Crystal record: Er3FeCrS7 (P63)

The starting structure is that of Nd3FeAlS7 (P63), with Nd replaced by Er, and Al replaced by Cr.

VASP relaxed the atoms and the lattice in PBE, with PBE PAW potentials (S, Cr_pv, Fe_pv, Er_3), a 520 eV cutoff, Gaussian smearing of 0.05 eV and 3×3×4 k-points along the computed cell's own vectors. The spins are collinear and spin–orbit coupling is left out, so no moment has an orbital part. An atom's moment is the part within a sphere round it, so the atoms' moments needn't add up to the cell's. In a test, such moments on V to Ni lay typically 0.2 to 0.4 μB from measured ordered moments. In a test, a search of spin orders like the one below ended with antiparallel spins for three in four known antiferromagnets, and with parallel ones for seven in eight ferromagnets.

Computing times, on virtual CPUs of a shared Intel Xeon server
Method | k-points | Work | Runs | Total CPU time
PBE (VASP) | 3×3×4 | 1 cell of 24 atoms, relaxed | 6 | 5.1 h
A total includes any relaxation, mostly from another method's geometry, and further runs for band edges, spin states, other properties or references, whose cells and meshes can differ.

The 4f electrons of Er are frozen in the core, as in Er³⁺, so no computed moment includes theirs. By Hund's rules the free ion has 9 μB, from spin and orbit together, and a crystal's field can lower that. The PBE formation energy is against the pure elements, each relaxed by the same method. It includes the fitted corrections of Wang et al. (2021) that the Materials Project uses: −0.503 eV for each S. In a test on known compounds, such values lay typically 0.05 eV per atom from measured enthalpies, and over 0.18 in one case of ten. It doesn't show whether the crystal is stable against other compounds.

The crystal is hexagonal (P63). Its 24-atom cell in extended XYZ format, in Å:
24
Lattice="9.3131 0 0 -4.6565 8.0654 0 0 0 6.2951" pbc="T T T"
S 7.836 0.972 1.065
S 4.553 6.3 1.065
S 1.58 0.793 1.065
S -3.179 7.093 4.213
S 0.103 1.765 4.213
S 3.076 7.272 4.213
S 4.836 0.711 3.225
S 6.279 3.833 3.225
S 2.854 3.522 3.225
S -0.18 7.354 0.077
S -1.623 4.233 0.077
S 1.802 4.544 0.077
S 4.657 2.688 6.19
S 0 5.377 3.043
Cr 4.657 2.688 2.189
Cr 0 5.377 5.337
Fe 0 0 5.816
Fe 0 0 2.668
Er 6.796 1.721 4.903
Er 4.424 5.025 4.903
Er 2.749 1.319 4.903
Er -2.139 6.344 1.755
Er 0.232 3.041 1.755
Er 1.907 6.746 1.755

Spin moments in μB, without the 4f electrons of Er, in the same order of atoms:
PBE: 0.00 0.00 0.00 0.00 0.00 0.00 −0.03 −0.03 −0.03 0.03 0.03 0.03 0.00 0.00 2.63 −2.63 −0.05 0.05 0.02 0.02 0.02 −0.02 −0.02 −0.02

Property | Method and value
Net spin moment of the 24-atom cell, without the 4f electrons of Er | PBE gives 0.00 μB
Formation energy | PBE gives −1.662 eV/atom
Volume | PBE gives 19.70 Å³ per atom

In PBE the state given has antiparallel spins that cancel, and a gap at the computed k-points. Its spins started with sizes of 4 μB on Cr. The crystal was first relaxed from a start with parallel spins, and one other pattern of signs was then tried at that geometry. That lay 20 meV per atom of Cr below the first state, so it was relaxed in its turn and is the one given. The first had parallel spins, with a net moment of 6.00 μB for this cell. An order that wasn't tried may lie lower. The relaxation kept the symmetry of the atoms and their starting spins. Any distortions of under 0.02 Å were then averaged out.